Relaxed structures: Zn3S2Se

Biaxial strain was applied to Zn3S2Se in the (0001) plane. Positive strain is tensile. Indices refer to the conventional cell of the ordered crystal (P3m1). On the cubic axes of the simpler crystal in which S and Se aren't told apart, (0001) is of the type {111}. The atoms and the rest of the lattice relaxed, so that the only stress is the imposed one.

Zn3S2Se (P3m1), relaxed in PBEsol (VASP):
{"group": "P3m1", "cell": {"a": 3.854, "c": 18.896}, "sites": [["S", "1a", 0, 0, 0.1276], ["S", "1b", "1/3", "2/3", 0.2896], ["S", "1c", "2/3", "1/3", 0.4516], ["S", "1c", "2/3", "1/3", 0.9657], ["Se", "1a", 0, 0, 0.6195], ["Se", "1b", "1/3", "2/3", 0.7955], ["Zn", "1a", 0, 0, 0.0046], ["Zn", "1a", 0, 0, 0.4904], ["Zn", "1b", "1/3", "2/3", 0.1666], ["Zn", "1b", "1/3", "2/3", 0.667], ["Zn", "1c", "2/3", "1/3", 0.3286], ["Zn", "1c", "2/3", "1/3", 0.8433]]}

Zn3S2Se (P3m1), +1.2% biaxial strain in the (0001) plane, relaxed in PBEsol (VASP):
{"group": "P3m1", "cell": {"a": 3.902, "c": 18.75}, "sites": [["S", "1a", 0, 0, 0.1282], ["S", "1b", "1/3", "2/3", 0.2902], ["S", "1c", "2/3", "1/3", 0.4522], ["S", "1c", "2/3", "1/3", 0.9662], ["Se", "1a", 0, 0, 0.6201], ["Se", "1b", "1/3", "2/3", 0.7961], ["Zn", "1a", 0, 0, 0.004], ["Zn", "1a", 0, 0, 0.4898], ["Zn", "1b", "1/3", "2/3", 0.1661], ["Zn", "1b", "1/3", "2/3", 0.6663], ["Zn", "1c", "2/3", "1/3", 0.3281], ["Zn", "1c", "2/3", "1/3", 0.8426]]}

Zn3S2Se (P3m1), +2.4% biaxial strain in the (0001) plane, relaxed in PBEsol (VASP):
{"group": "P3m1", "cell": {"a": 3.948, "c": 18.61}, "sites": [["S", "1a", 0, 0, 0.1287], ["S", "1b", "1/3", "2/3", 0.2907], ["S", "1c", "2/3", "1/3", 0.4528], ["S", "1c", "2/3", "1/3", 0.9666], ["Se", "1a", 0, 0, 0.6208], ["Se", "1b", "1/3", "2/3", 0.7966], ["Zn", "1a", 0, 0, 0.0035], ["Zn", "1a", 0, 0, 0.4894], ["Zn", "1b", "1/3", "2/3", 0.1656], ["Zn", "1b", "1/3", "2/3", 0.6657], ["Zn", "1c", "2/3", "1/3", 0.3276], ["Zn", "1c", "2/3", "1/3", 0.8419]]}

Zn3S2Se (P3m1), +3.6% biaxial strain in the (0001) plane, relaxed in PBEsol (VASP):
{"group": "P3m1", "cell": {"a": 3.994, "c": 18.476}, "sites": [["S", "1a", 0, 0, 0.1291], ["S", "1b", "1/3", "2/3", 0.2912], ["S", "1c", "2/3", "1/3", 0.4532], ["S", "1c", "2/3", "1/3", 0.9671], ["Se", "1a", 0, 0, 0.6214], ["Se", "1b", "1/3", "2/3", 0.7971], ["Zn", "1a", 0, 0, 0.0031], ["Zn", "1a", 0, 0, 0.489], ["Zn", "1b", "1/3", "2/3", 0.1651], ["Zn", "1b", "1/3", "2/3", 0.6651], ["Zn", "1c", "2/3", "1/3", 0.3272], ["Zn", "1c", "2/3", "1/3", 0.8413]]}

Zn3S2Se (P3m1), +3.6% biaxial strain in the (0001) plane, other dimensions held, relaxed in PBEsol (VASP):
{"group": "P3m1", "cell": {"a": 3.994, "c": 18.902}, "sites": [["S", "1a", 0, 0, 0.1282], ["S", "1b", "1/3", "2/3", 0.2904], ["S", "1c", "2/3", "1/3", 0.4526], ["S", "1c", "2/3", "1/3", 0.966], ["Se", "1a", 0, 0, 0.6209], ["Se", "1b", "1/3", "2/3", 0.7965], ["Zn", "1a", 0, 0, 0.0037], ["Zn", "1a", 0, 0, 0.49], ["Zn", "1b", "1/3", "2/3", 0.1659], ["Zn", "1b", "1/3", "2/3", 0.6659], ["Zn", "1c", "2/3", "1/3", 0.3281], ["Zn", "1c", "2/3", "1/3", 0.8419]]}
